Relaxed structures from a DFT study of Na on Li's site in LiNbO3 (R3c)

They can include metastable forms and reference structures, such as a clean host or a free molecule. Learned potentials proposed many of the starting structures, and made any amorphous part.

A periodic cell (Li37NaNb38O114, charge +3, atomic moments summing to 0.9 μB), relaxed in r2SCAN:
190
Lattice="7.7065 10.3818 4.6279 12.8441 -1.4831 -4.6279 -5.1376 11.8649 -4.6279" pbc="T T T"
O 8.356 8.924 -7.653
O 6.084 10.589 -7.675
O 8.591 11.711 -7.683
Li 7.703 13.364 -6.95
Li 5.126 8.944 -6.95
Li 10.257 8.909 -6.921
Nb 10.261 5.937 -6.206
Nb 2.519 10.34 -6.175
Nb 7.689 10.403 -6.232
Nb 10.271 14.836 -6.209
O 9.29 4.549 -5.355
O 6.822 5.752 -5.368
O 4.438 7.465 -5.36
O 6.678 9.039 -5.389
O 11.826 9.027 -5.354
O -0.878 10.182 -5.368
O 4.218 10.2 -5.351
O 4.141 13.457 -5.357
O 9.283 13.469 -5.353
O 6.81 14.644 -5.363
O 11.822 17.959 -5.359
O 12.09 3.084 -5.307
O 11.95 5.774 -5.346
O 9.569 7.47 -5.347
O 1.562 8.974 -5.332
O 9.353 10.205 -5.35
O 1.859 11.903 -5.314
O 7.011 11.93 -5.345
O 12.15 11.922 -5.33
O 11.949 14.644 -5.337
O 9.596 16.384 -5.339
Li 7.682 7.438 -4.686
Li 10.27 2.958 -4.591
Li 2.546 7.42 -4.593
Li 12.817 7.437 -4.618
Li -0.017 11.876 -4.604
Li 5.131 11.854 -4.607
Li 10.257 11.864 -4.608
Li 7.704 16.315 -4.618
Li 12.833 16.312 -4.648
Nb 7.688 4.358 -3.977
Nb 12.851 4.5 -3.872
Nb -0.033 8.918 -3.904
Nb 5.133 8.887 -3.914
Nb 10.267 8.898 -3.912
Nb 2.562 13.327 -3.9
Nb 12.841 13.341 -3.899
Nb -2.559 13.373 -3.905
Nb 7.699 13.355 -3.916
Nb 10.264 17.814 -3.908
Nb 15.447 17.759 -3.927
Nb 10.072 0.026 -3.828
O 10.969 1.539 -3.105
O 6.026 4.271 -3.063
O 8.434 5.936 -3.074
O 3.271 6.007 -3.059
O 6.137 7.5 -3.094
O 16.089 10.437 -3.056
O 8.384 14.899 -3.051
O 10.948 19.397 -3.064
O 8.465 -0.105 -2.976
O 5.801 1.558 -3.045
O 3.53 3.095 -3.027
O 8.693 3.06 -3.047
O 13.838 3.116 -3.03
O 11.173 4.278 -3.018
O 13.548 6.028 -3.025
O 11.266 7.537 -3.039
O 1.011 7.574 -3.045
O -1.699 8.716 -3.03
O 3.466 8.722 -3.026
O 8.585 8.701 -3.045
O 13.714 8.743 -3.034
O 0.661 10.449 -3.033
O 5.827 10.427 -3.045
O 10.927 10.438 -3.022
O -1.588 12.01 -3.029
O 3.569 11.978 -3.026
O 8.703 12 -3.029
O 13.854 11.986 -3.009
O 16.352 13.147 -3.027
O 0.888 13.175 -3.024
O 6.042 13.16 -3.014
O 11.168 13.168 -3.003
O -1.883 14.918 -3.048
O 3.261 14.869 -3.035
O 13.53 14.882 -3.043
O 0.997 16.422 -3.028
O 6.132 16.434 -3.036
O 16.411 16.398 -3.041
O 11.271 16.455 -3.049
O 3.462 17.599 -3.028
O 8.591 17.636 -3.035
O 13.73 17.623 -3.046
Li 7.716 10.387 -2.48
Li 10.271 14.863 -2.398
Li 5.124 5.949 -2.293
Li 10.339 5.906 -2.306
Li 15.407 5.936 -2.275
Li -0.025 6.176 -2.316
Li 2.555 10.378 -2.309
Li 12.814 10.39 -2.299
Li -0.009 14.83 -2.286
Li 5.152 14.821 -2.306
Li 15.422 14.799 -2.333
Li 7.688 19.266 -2.307
Li 7.639 1.525 -2.209
Nb 0.146 3.41 -1.785
Nb 7.765 7.219 -1.734
Nb 17.98 7.387 -1.655
Nb 12.897 16.385 -1.66
Nb 5.153 2.988 -1.6
Nb 10.274 2.956 -1.599
Nb 2.56 7.409 -1.605
Nb 12.828 7.427 -1.589
Nb 5.128 11.837 -1.599
Nb 15.442 11.806 -1.64
Nb -0.012 11.873 -1.589
Nb 10.271 11.87 -1.588
Nb 2.569 16.271 -1.595
Nb 7.719 16.329 -1.6
Nb 5.16 20.745 -1.632
O 2.023 0.087 -0.766
O 6.918 8.83 -0.816
O 17.174 11.635 -0.764
O 11.89 14.928 -0.758
O 9.411 16.138 -0.764
O 1.642 20.417 -0.79
O 4.147 1.644 -0.718
O 1.63 2.841 -0.739
O 6.818 2.781 -0.725
O 4.445 4.519 -0.728
O 9.59 4.493 -0.724
O 1.548 6.044 -0.737
O 6.714 6.006 -0.748
O 11.839 6.057 -0.729
O 4.23 7.206 -0.734
O 9.364 7.233 -0.73
O 14.507 7.251 -0.719
O 1.872 8.951 -0.717
O 12.166 8.981 -0.726
O 17.529 9.043 -0.742
O 4.132 10.485 -0.729
O 9.256 10.496 -0.692
O 14.464 10.492 -0.7
O 6.827 11.64 -0.7
O 1.67 11.683 -0.726
O 11.95 11.682 -0.729
O 4.492 13.369 -0.686
O 9.559 13.38 -0.664
O 14.762 13.38 -0.742
O 1.58 14.921 -0.71
O 6.721 14.952 -0.732
O 4.261 16.105 -0.712
O 1.898 17.796 -0.703
O 7.013 17.845 -0.712
O 4.144 19.412 -0.711
Li 7.654 13.341 -0.271
Li 7.715 4.418 0.048
Li 5.007 8.832 -0.024
Li 15.365 8.837 0.012
Li 10.317 8.892 0.004
Li 2.582 13.329 0.002
Li 12.889 13.288 -0.025
Li 5.141 17.786 0.01
Li 2.573 4.48 0.063
Nb 7.583 10.043 0.447
Nb 10.457 14.868 0.584
Nb 5.129 5.9 0.714
Nb 10.267 5.91 0.719
Nb 2.521 10.362 0.694
Nb 12.851 10.375 0.719
Nb 5.158 14.858 0.702
O 5.813 7.469 1.55
O 5.997 10.165 1.499
O 8.635 14.874 1.543
O 3.466 5.76 1.603
O 10.952 7.474 1.573
O 3.534 9.025 1.598
O 8.673 9 1.586
O 13.811 9.012 1.616
O 11.164 10.195 1.569
O 6.218 13.476 1.622
O 5.841 16.373 1.598
O 8.354 11.814 1.674
Li 5.101 11.844 2.132
Li 7.684 7.358 2.352
Li 10.447 11.825 2.419
O 7.603 11.671 2.79
Na 7.651 10.38 4.574

A periodic cell (Li15NaNb16O48, charge +3, atomic moments summing to 0.9 μB), relaxed in r2SCAN:
80
Lattice="-5.1376 -8.8986 0 -10.2753 0 0 -5.1376 -2.9662 -9.2559" pbc="T T T"
Li -7.874 -7.471 -9.19
Li -12.825 -7.346 -9.15
Li -10.114 -3.044 -9.213
Nb -17.613 -10.36 -8.781
Nb -15.554 -6.141 -8.732
Nb -12.821 -10.327 -8.494
Nb -10.291 -5.884 -8.51
O -14.723 -3.018 -8.054
O -14.523 -10.537 -7.653
O -17.325 -8.844 -7.653
O -14.622 -4.338 -7.658
O -12.162 -8.789 -7.619
O -14.417 -7.211 -7.645
O -9.275 -7.248 -7.637
O -11.955 -6.071 -7.621
O -6.796 -6.07 -7.62
O -9.595 -4.345 -7.645
O -11.889 -2.825 -7.618
O -6.699 -2.786 -7.543
Li -7.735 -4.449 -6.966
Li -15.399 -8.877 -6.899
Li -10.374 -8.632 -6.809
Li -12.735 -4.412 -6.815
Nb -12.881 -7.353 -6.205
Nb -7.712 -7.409 -6.227
Nb -10.263 -2.931 -6.21
Nb -5.23 -2.97 -6.041
O -10.958 -10.245 -5.364
O -8.727 -8.786 -5.389
O -16.096 -10.302 -5.336
O -13.852 -8.737 -5.344
O -16.32 -7.575 -5.334
O -11.184 -7.555 -5.324
O -8.395 -5.857 -5.315
O -13.556 -5.818 -5.322
O -6.127 -4.406 -5.286
O -11.284 -4.293 -5.324
O -13.776 -3.093 -5.333
O -8.586 -3.124 -5.332
Li -10.303 -5.904 -4.793
Li -12.869 -10.318 -4.624
Li -5.129 -5.96 -4.559
Li -12.833 -1.483 -4.62
Nb -15.429 -8.869 -3.948
Nb -10.248 -8.855 -3.919
Nb -12.826 -4.457 -3.88
Nb -7.713 -4.453 -3.931
O -11.909 -9.089 -3.096
O -6.982 -2.897 -3.069
O -6.775 -9.092 -2.972
O -14.791 -7.356 -2.959
O -9.517 -7.306 -3.025
O -11.876 -5.831 -2.983
O -6.751 -5.771 -2.998
O -4.243 -4.629 -2.982
O -9.42 -4.517 -3.003
O -12.183 -2.895 -3.049
O -9.266 -1.281 -2.987
O -4.147 -1.343 -3.035
Li -12.88 -7.487 -2.509
Li -10.32 -2.822 -2.451
Li -7.622 -7.444 -2.277
Li -5.113 -2.962 -2.274
Nb -10.114 -5.873 -1.758
Nb -5.163 -5.832 -1.57
Nb -7.616 -1.554 -1.64
Nb -2.653 -1.506 -1.599
Na -15.364 -8.865 -0.975
O -13.223 -8.784 -0.837
O -8.323 -8.839 -0.676
O -11.044 -7.328 -0.697
O -6.288 -7.114 -0.719
O -11.076 -4.515 -0.669
O -5.857 -4.326 -0.688
O -3.589 -2.883 -0.71
O -8.71 -2.788 -0.694
O -11.237 -1.831 -0.745
O -5.955 -1.66 -0.725
O -8.636 -6.014 -0.649
O -13.879 -6.235 -0.502

A periodic cell (Li15NaNb16O48, charge +4), relaxed in HSE06:
80
Lattice="-5.1376 -8.8986 0 -10.2753 0 0 -5.1376 -2.9662 -9.2559" pbc="T T T"
Li -12.868 -7.449 -9.2
Li -7.698 -7.275 -9.226
Na -5.39 -3.035 -9.155
Nb -18.01 -10.283 -8.482
Nb -15.435 -5.971 -8.497
Nb -10.326 -5.924 -8.508
Nb -13.069 -10.364 -8.376
O -9.389 -10.578 -7.668
O -12.209 -8.869 -7.694
O -9.668 -4.324 -7.667
O -11.948 -2.786 -7.711
O -17.351 -8.83 -7.579
O -14.401 -7.261 -7.636
O -9.298 -7.162 -7.609
O -6.802 -6.164 -7.614
O -11.942 -6.133 -7.625
O -14.859 -4.438 -7.599
O -14.674 -10.508 -7.548
O -6.838 -2.719 -7.516
Li -12.935 -4.419 -7.073
Li -10.311 -8.882 -6.956
Li -15.455 -8.784 -6.956
Li -7.685 -4.462 -6.952
Nb -10.251 -3.063 -6.257
Nb -12.867 -7.405 -6.191
Nb -7.711 -7.428 -6.189
Nb -5.164 -2.956 -6.173
O -13.891 -8.743 -5.353
O -11.291 -4.356 -5.355
O -16.164 -10.404 -5.314
O -10.906 -10.337 -5.303
O -8.729 -8.716 -5.342
O -16.344 -7.626 -5.297
O -11.228 -7.638 -5.33
O -13.518 -5.936 -5.254
O -8.334 -5.889 -5.254
O -6.181 -4.269 -5.285
O -13.795 -3.205 -5.342
O -8.726 -3.206 -5.285
Li -15.436 -5.909 -5.012
Li -12.832 -10.375 -4.719
Li -2.709 -1.512 -4.653
Li -10.266 -6.011 -4.594
Nb -15.51 -9.142 -4.077
Nb -12.693 -4.416 -3.998
Nb -10.293 -8.884 -3.919
Nb -7.692 -4.607 -3.874
O -12.223 -2.908 -3.052
O -9.281 -1.376 -3.087
O -11.914 -9.16 -3.048
O -6.743 -9.076 -3.014
O -9.691 -7.356 -3.017
O -11.825 -5.71 -2.995
O -4.2 -4.509 -3.01
O -7.031 -2.977 -2.992
O -4.093 -1.249 -3.016
O -14.567 -7.465 -2.855
O -6.65 -5.848 -2.892
O -9.285 -4.683 -2.949
Li -7.809 -7.475 -2.406
Li -12.551 -7.442 -2.401
Li -5.083 -2.764 -2.348
Li -10.316 -3.004 -2.239
Nb -4.93 -5.584 -1.753
Nb -7.685 -1.677 -1.77
O -14.857 -8.08 -1.626
Nb -2.576 -1.467 -1.605
Nb -10.263 -5.957 -1.539
O -13.678 -8.58 -1.033
O -8.014 -8.73 -0.676
O -11.342 -7.255 -0.717
O -8.603 -6.21 -0.673
O -5.806 -4.383 -0.674
O -8.752 -2.724 -0.696
O -3.678 -2.687 -0.719
O -11.277 -1.909 -0.741
O -6.186 -1.639 -0.688
O -13.805 -5.972 -0.632
O -10.888 -4.471 -0.645
Li -5.365 -0.017 -0.02

A periodic cell (Li15NaNb16O48, charge +3, net moment 1 μB), relaxed in HSE06:
80
Lattice="-5.1376 -8.8986 0 -10.2753 0 0 -5.1376 -2.9662 -9.2559" pbc="T T T"
Li -12.819 -7.425 -9.232
Li -7.667 -7.35 -9.228
O -10.579 -10.011 -9.096
Nb -17.669 -10.339 -8.786
Nb -15.434 -5.939 -8.519
Nb -10.329 -5.944 -8.512
Nb -12.954 -10.4 -8.414
O -9.684 -10.326 -8.199
O -17.402 -8.874 -7.676
O -9.698 -4.371 -7.684
O -14.862 -4.323 -7.725
O -14.578 -10.566 -7.611
O -12.309 -8.857 -7.59
O -14.446 -7.225 -7.604
O -9.305 -7.218 -7.614
O -6.795 -6.168 -7.645
O -11.959 -6.147 -7.641
O -11.935 -2.745 -7.638
O -6.816 -2.803 -7.547
Li -12.927 -4.389 -7.071
Li -7.808 -4.513 -6.99
Li -15.471 -8.844 -6.883
Li -10.406 -8.74 -6.82
Nb -12.905 -7.401 -6.198
Nb -7.735 -7.433 -6.225
Nb -5.237 -3.068 -6.195
Nb -10.274 -2.964 -6.206
O -13.808 -3.174 -5.47
O -10.883 -10.351 -5.409
O -8.745 -8.754 -5.38
O -11.284 -4.343 -5.365
O -16.062 -10.369 -5.299
O -13.884 -8.703 -5.275
O -16.377 -7.662 -5.328
O -11.246 -7.626 -5.341
O -13.548 -5.89 -5.285
O -8.324 -5.899 -5.304
O -6.133 -4.352 -5.263
O -8.682 -3.201 -5.323
Li -15.442 -6.011 -4.73
Li -10.246 -6.004 -4.688
Li -12.895 -1.516 -4.723
Li -12.834 -10.378 -4.648
Nb -12.709 -4.463 -4.026
Nb -15.452 -8.919 -3.902
Nb -10.29 -8.906 -3.945
Nb -7.669 -4.506 -3.874
O -11.92 -9.159 -3.096
O -9.649 -7.377 -3.069
O -4.211 -4.54 -3.056
O -12.259 -2.914 -3.114
O -6.777 -9.121 -2.988
O -11.827 -5.73 -3.021
O -9.347 -4.652 -2.992
O -7.083 -2.937 -3.043
O -9.319 -1.284 -2.954
O -4.153 -1.301 -3.015
O -14.893 -7.383 -2.867
O -6.713 -5.768 -2.92
Li -12.838 -7.477 -2.48
Li -7.778 -7.485 -2.452
Li -10.309 -2.938 -2.33
Li -5.177 -2.846 -2.337
Nb -4.864 -5.681 -1.77
Nb -10.112 -5.881 -1.644
Nb -2.63 -1.558 -1.643
Nb -7.675 -1.524 -1.622
O -13.577 -6.045 -0.856
O -13.306 -8.798 -0.795
O -11.304 -2.013 -0.802
O -8.096 -8.824 -0.691
O -11.079 -7.331 -0.701
O -8.499 -6.212 -0.744
O -5.77 -4.482 -0.67
O -3.642 -2.797 -0.717
O -8.713 -2.747 -0.678
O -6.053 -1.745 -0.736
Na -15.454 -9.053 -0.645
O -10.831 -4.543 -0.63
Li -5.024 -0.151 -0.078

A periodic cell (Li15NaNb16O48, charge +2), relaxed in HSE06:
80
Lattice="-5.1376 -8.8986 0 -10.2753 0 0 -5.1376 -2.9662 -9.2559" pbc="T T T"
Li -12.817 -7.413 -9.242
Li -7.676 -7.324 -9.234
Nb -17.823 -10.331 -8.716
Nb -15.424 -5.972 -8.513
Nb -10.326 -5.919 -8.518
Nb -12.883 -10.389 -8.443
O -9.665 -10.277 -8.228
O -17.397 -8.854 -7.665
O -14.839 -4.379 -7.685
O -9.701 -4.35 -7.679
O -14.518 -10.584 -7.635
O -12.298 -8.842 -7.586
O -14.439 -7.253 -7.606
O -9.294 -7.183 -7.626
O -6.793 -6.159 -7.645
O -11.956 -6.141 -7.648
O -6.793 -2.827 -7.563
O -11.97 -2.723 -7.622
Li -10.337 -8.818 -6.968
Li -7.811 -4.504 -6.976
Li -12.914 -4.413 -7.009
Li -15.455 -8.883 -6.89
Nb -12.873 -7.415 -6.191
Nb -7.723 -7.422 -6.221
Nb -5.234 -3.068 -6.205
Nb -10.269 -2.963 -6.203
O -10.889 -10.358 -5.408
O -8.728 -8.753 -5.381
O -11.295 -4.31 -5.359
O -13.814 -3.17 -5.445
O -16.048 -10.347 -5.329
O -13.868 -8.707 -5.282
O -16.37 -7.646 -5.326
O -11.223 -7.621 -5.345
O -13.527 -5.886 -5.308
O -8.329 -5.898 -5.299
O -6.13 -4.341 -5.257
O -8.681 -3.206 -5.311
Li -15.41 -6.002 -4.66
Li -10.263 -5.979 -4.668
Li -12.868 -1.514 -4.706
Li -7.705 -1.491 -4.642
Nb -10.286 -8.919 -3.958
Nb -12.759 -4.469 -3.989
Nb -15.429 -8.909 -3.891
Nb -7.685 -4.514 -3.857
O -11.918 -9.164 -3.114
O -12.252 -2.917 -3.108
O -6.782 -9.118 -3.015
O -9.662 -7.393 -3.048
O -11.827 -5.732 -3.025
O -9.347 -4.672 -2.982
O -4.214 -4.606 -3.039
O -7.08 -2.946 -3.037
O -9.314 -1.303 -2.979
O -4.151 -1.309 -3.029
O -14.861 -7.373 -2.927
O -6.733 -5.787 -2.903
Li -12.834 -7.469 -2.445
Li -7.789 -7.494 -2.441
Li -10.305 -2.951 -2.32
Li -5.158 -2.897 -2.316
Nb -4.929 -5.739 -1.674
Nb -10.164 -5.921 -1.615
Nb -7.674 -1.513 -1.626
Nb -2.612 -1.539 -1.643
O -13.586 -5.991 -0.862
O -13.314 -8.793 -0.841
O -11.29 -1.987 -0.799
O -8.111 -8.812 -0.711
O -11.183 -7.283 -0.677
O -8.527 -6.213 -0.735
O -5.775 -4.38 -0.713
O -3.632 -2.767 -0.712
O -8.708 -2.744 -0.672
O -6.052 -1.697 -0.728
O -10.834 -4.521 -0.642
Na -10.274 -0.185 -0.367
O -5.503 -7.049 -0.015
Li -5.057 -0.079 -0.045

A periodic cell (Li15NaNb16O48), relaxed in HSE06:
80
Lattice="-5.1376 -8.8986 0 -10.2753 0 0 -5.1376 -2.9662 -9.2559" pbc="T T T"
Nb -17.946 -10.372 -8.534
Nb -12.863 -10.355 -8.534
Nb -15.421 -5.962 -8.536
Nb -10.271 -5.931 -8.529
O -14.496 -10.586 -7.66
O -9.304 -10.596 -7.657
O -17.325 -8.85 -7.657
O -14.414 -7.264 -7.656
O -9.278 -7.249 -7.654
O -6.781 -6.154 -7.652
O -11.913 -6.147 -7.661
O -14.798 -4.439 -7.655
O -9.635 -4.409 -7.655
O -6.722 -2.761 -7.654
O -12.205 -8.85 -7.647
O -11.835 -2.797 -7.648
Li -10.267 -8.915 -6.983
Li -12.854 -4.459 -6.962
Li -7.698 -4.443 -6.963
Li -15.41 -8.898 -6.947
Nb -12.841 -7.419 -6.219
Nb -7.702 -7.411 -6.22
Nb -10.279 -2.961 -6.219
Nb -5.138 -2.963 -6.234
O -10.897 -10.334 -5.367
O -13.488 -5.896 -5.356
O -6.152 -4.267 -5.366
O -13.783 -3.191 -5.358
O -16.048 -10.344 -5.337
O -13.843 -8.726 -5.336
O -8.697 -8.731 -5.349
O -16.35 -7.623 -5.329
O -11.206 -7.617 -5.336
O -8.347 -5.889 -5.349
O -11.278 -4.283 -5.346
O -8.643 -3.166 -5.344
Li -12.817 -10.37 -4.654
Li -5.151 -5.914 -4.651
Li -12.845 -1.502 -4.653
Li -10.271 -5.93 -4.643
Nb -15.41 -8.897 -3.898
Nb -10.261 -8.892 -3.927
Nb -12.843 -4.461 -3.925
Nb -7.714 -4.44 -3.926
O -11.895 -9.129 -3.071
O -6.705 -5.741 -3.066
O -12.228 -2.936 -3.064
O -6.763 -9.119 -3.01
O -14.784 -7.387 -3.003
O -9.627 -7.38 -3.032
O -11.853 -5.77 -3.034
O -9.347 -4.653 -3.041
O -4.216 -4.664 -3.049
O -7.061 -2.921 -3.041
O -9.28 -1.301 -3.003
O -4.137 -1.321 -3.042
Li -12.837 -7.45 -2.32
Li -7.679 -7.404 -2.316
Li -10.303 -2.954 -2.321
Li -5.136 -2.975 -2.331
Nb -10.275 -5.93 -1.6
Nb -5.142 -5.884 -1.614
Nb -7.665 -1.5 -1.613
Nb -2.608 -1.507 -1.612
O -13.321 -8.831 -0.767
O -6.239 -7.123 -0.767
O -11.27 -1.84 -0.757
O -8.325 -8.875 -0.709
O -11.252 -7.236 -0.706
O -13.807 -6.149 -0.696
O -8.659 -6.121 -0.698
O -10.918 -4.432 -0.708
O -5.783 -4.377 -0.729
O -8.702 -2.767 -0.704
O -3.595 -2.819 -0.726
O -6.042 -1.702 -0.718
Na -15.411 -8.898 -0.147
Li -7.699 -4.436 -0.007
Li -2.571 -4.443 -0.01
Li -5.132 -0.01 -0.011

A periodic cell (Li15NaNb16O48, charge +1, net moment 1 μB), relaxed in HSE06:
80
Lattice="-5.1376 -8.8986 0 -10.2753 0 0 -5.1376 -2.9662 -9.2559" pbc="T T T"
Li -12.805 -7.397 -9.245
Li -10.256 -2.983 -9.24
Nb -15.515 -6.172 -8.702
Nb -17.941 -10.384 -8.537
Nb -12.856 -10.353 -8.523
Nb -10.271 -5.915 -8.53
O -9.306 -10.678 -7.655
O -14.491 -10.583 -7.657
O -17.344 -8.853 -7.664
O -14.431 -7.253 -7.666
O -9.262 -7.239 -7.662
O -11.908 -6.152 -7.655
O -9.627 -4.405 -7.652
O -11.822 -2.797 -7.651
O -12.214 -8.84 -7.64
O -6.759 -6.13 -7.649
O -14.723 -4.489 -7.591
O -6.699 -2.751 -7.647
Li -10.284 -8.846 -6.957
Li -7.676 -4.427 -6.978
Li -15.411 -8.92 -6.897
Li -12.784 -4.46 -6.937
Nb -12.842 -7.4 -6.213
Nb -7.713 -7.412 -6.215
Nb -10.271 -2.956 -6.221
Nb -5.146 -2.89 -6.186
O -8.716 -8.729 -5.351
O -13.5 -5.874 -5.364
O -6.121 -4.264 -5.389
O -16.04 -10.34 -5.339
O -10.939 -10.289 -5.328
O -13.85 -8.709 -5.338
O -16.359 -7.63 -5.333
O -11.209 -7.604 -5.329
O -8.345 -5.886 -5.346
O -11.277 -4.268 -5.343
O -13.796 -3.153 -5.325
O -8.633 -3.167 -5.342
Li -10.281 -5.904 -4.704
Li -5.158 -5.916 -4.657
Li -17.961 -10.384 -4.641
Li -12.871 -10.357 -4.63
Nb -15.413 -8.886 -3.903
Nb -10.278 -8.896 -3.915
Nb -12.846 -4.453 -3.918
Nb -7.718 -4.435 -3.93
O -6.697 -5.734 -3.076
O -12.224 -2.93 -3.052
O -11.896 -9.103 -3.045
O -6.764 -9.125 -3.01
O -14.795 -7.381 -3.005
O -9.6 -7.368 -3.021
O -11.852 -5.773 -3.041
O -4.209 -4.658 -3.03
O -9.339 -4.643 -3.026
O -7.063 -2.915 -3.039
O -9.271 -1.294 -3.012
O -4.151 -1.308 -3.032
Li -10.298 -2.929 -2.43
Li -12.875 -7.442 -2.324
Li -7.634 -7.418 -2.336
Li -5.137 -2.972 -2.311
Nb -10.243 -6.026 -1.669
Nb -5.155 -5.875 -1.617
Nb -7.671 -1.508 -1.607
Nb -2.613 -1.499 -1.608
O -13.333 -8.843 -0.756
O -6.271 -7.111 -0.772
O -8.322 -8.874 -0.701
O -11.253 -7.245 -0.711
O -13.83 -6.179 -0.686
O -8.688 -6.1 -0.683
O -10.986 -4.471 -0.731
O -5.78 -4.372 -0.723
O -8.729 -2.756 -0.679
O -3.6 -2.815 -0.729
O -11.262 -1.83 -0.743
O -6.049 -1.704 -0.711
Na -15.433 -8.882 -0.182
Li -2.691 -4.499 -0.026

A periodic cell (Li15NaNb16O48, charge -1, net moment 1 μB), relaxed in HSE06:
80
Lattice="-5.1376 -8.8986 0 -10.2753 0 0 -5.1376 -2.9662 -9.2559" pbc="T T T"
Nb -12.849 -10.384 -8.582
Nb -10.262 -5.966 -8.572
Nb -17.946 -10.367 -8.536
Nb -15.419 -5.957 -8.539
O -9.308 -10.593 -7.662
O -14.426 -7.261 -7.66
O -9.27 -7.266 -7.654
O -6.782 -6.152 -7.652
O -14.791 -4.438 -7.66
O -11.849 -2.798 -7.651
O -6.716 -2.778 -7.653
O -14.507 -10.583 -7.645
O -17.315 -8.855 -7.649
O -12.248 -8.866 -7.594
O -11.921 -6.139 -7.643
O -9.671 -4.424 -7.617
Li -10.278 -8.919 -6.978
Li -12.841 -4.457 -6.963
Li -7.714 -4.448 -6.981
Li -15.393 -8.905 -6.939
Nb -12.809 -7.416 -6.261
Nb -10.245 -2.959 -6.265
Nb -7.707 -7.412 -6.221
Nb -5.148 -2.966 -6.241
O -10.901 -10.335 -5.37
O -6.147 -4.276 -5.364
O -13.793 -3.182 -5.369
O -16.049 -10.337 -5.318
O -13.855 -8.672 -5.288
O -8.695 -8.74 -5.349
O -16.362 -7.615 -5.329
O -11.188 -7.613 -5.336
O -13.496 -5.887 -5.341
O -8.354 -5.891 -5.349
O -11.287 -4.24 -5.308
O -8.625 -3.163 -5.345
Li -12.822 -10.351 -4.665
Li -15.415 -5.926 -4.654
Li -10.275 -5.909 -4.657
Li -12.833 -1.518 -4.655
Nb -12.83 -4.489 -3.973
Nb -15.397 -8.932 -3.938
Nb -10.259 -8.886 -3.927
Nb -7.712 -4.437 -3.926
O -11.897 -9.125 -3.074
O -6.714 -5.741 -3.07
O -6.772 -9.112 -2.988
O -9.617 -7.383 -3.027
O -11.848 -5.787 -3.037
O -9.347 -4.65 -3.041
O -4.221 -4.657 -3.033
O -12.267 -2.944 -3.03
O -7.049 -2.925 -3.038
O -9.272 -1.322 -3.004
O -4.151 -1.321 -3.044
O -14.825 -7.404 -2.947
Li -12.85 -7.458 -2.334
Li -7.662 -7.405 -2.317
Li -10.319 -2.965 -2.337
Li -5.119 -2.977 -2.322
Nb -5.103 -5.892 -1.656
Nb -2.573 -1.502 -1.655
Nb -10.284 -5.931 -1.603
Nb -7.67 -1.505 -1.614
O -13.325 -8.836 -0.768
O -11.251 -1.84 -0.758
O -8.33 -8.869 -0.692
O -11.249 -7.246 -0.706
O -6.257 -7.068 -0.716
O -13.785 -6.145 -0.697
O -8.676 -6.111 -0.699
O -10.929 -4.433 -0.711
O -5.78 -4.368 -0.708
O -8.695 -2.78 -0.702
O -3.598 -2.773 -0.684
O -6.048 -1.693 -0.724
Na -15.416 -8.875 -0.175
Li -7.682 -4.454 -0.01
Li -2.577 -4.427 -0.018
Li -5.118 -0.02 -0.01

A periodic cell (Li15NaNb16O48, charge +3, net moment 1 μB), relaxed in DD-RSH-CAM:
80
Lattice="-5.1376 -8.8986 0 -10.2753 0 0 -5.1376 -2.9662 -9.2559" pbc="T T T"
Li -12.806 -7.431 -9.236
Li -7.664 -7.348 -9.233
O -10.573 -10.038 -9.09
Nb -17.676 -10.333 -8.789
Nb -15.434 -5.938 -8.522
Nb -10.325 -5.945 -8.516
Nb -12.957 -10.411 -8.403
O -9.693 -10.335 -8.211
O -17.423 -8.872 -7.683
O -9.725 -4.374 -7.681
O -14.887 -4.332 -7.714
O -14.571 -10.583 -7.605
O -12.331 -8.866 -7.593
O -14.437 -7.2 -7.6
O -9.296 -7.193 -7.61
O -11.941 -6.169 -7.648
O -6.78 -6.183 -7.648
O -11.94 -2.723 -7.641
O -6.824 -2.793 -7.524
Li -12.931 -4.381 -7.077
Li -7.821 -4.521 -6.995
Li -15.472 -8.836 -6.883
Li -10.412 -8.73 -6.822
Nb -12.902 -7.402 -6.199
Nb -7.738 -7.429 -6.227
Nb -5.245 -3.075 -6.187
Nb -10.277 -2.961 -6.203
O -13.825 -3.191 -5.466
O -10.864 -10.361 -5.4
O -8.752 -8.731 -5.378
O -11.297 -4.318 -5.36
O -16.045 -10.37 -5.294
O -13.892 -8.681 -5.278
O -16.389 -7.677 -5.333
O -11.255 -7.645 -5.345
O -13.522 -5.896 -5.283
O -8.305 -5.907 -5.3
O -6.141 -4.342 -5.251
O -8.701 -3.218 -5.323
Li -15.436 -6.014 -4.758
Li -10.246 -6.011 -4.695
Li -12.899 -1.518 -4.73
Li -12.836 -10.373 -4.644
Nb -12.704 -4.461 -4.022
Nb -15.452 -8.916 -3.904
Nb -10.288 -8.906 -3.946
Nb -7.672 -4.509 -3.87
O -11.906 -9.174 -3.098
O -9.668 -7.382 -3.065
O -4.197 -4.557 -3.05
O -12.278 -2.913 -3.113
O -6.762 -9.129 -2.985
O -11.82 -5.708 -3.022
O -9.331 -4.673 -2.984
O -7.104 -2.941 -3.042
O -9.313 -1.258 -2.955
O -4.144 -1.277 -3.009
O -14.907 -7.381 -2.875
O -6.708 -5.75 -2.921
Li -12.833 -7.485 -2.486
Li -7.785 -7.492 -2.461
Li -10.305 -2.927 -2.328
Li -5.171 -2.834 -2.344
Nb -4.859 -5.685 -1.778
Nb -10.107 -5.881 -1.642
Nb -2.624 -1.553 -1.639
Nb -7.672 -1.521 -1.627
O -13.586 -6.056 -0.862
O -13.284 -8.799 -0.801
O -11.307 -2.011 -0.803
O -8.082 -8.83 -0.681
O -11.089 -7.307 -0.69
O -8.514 -6.229 -0.74
O -5.739 -4.49 -0.67
O -3.644 -2.768 -0.716
O -8.721 -2.715 -0.678
O -6.064 -1.763 -0.74
Na -15.423 -9.073 -0.648
O -10.803 -4.538 -0.634
Li -5.042 -0.158 -0.079
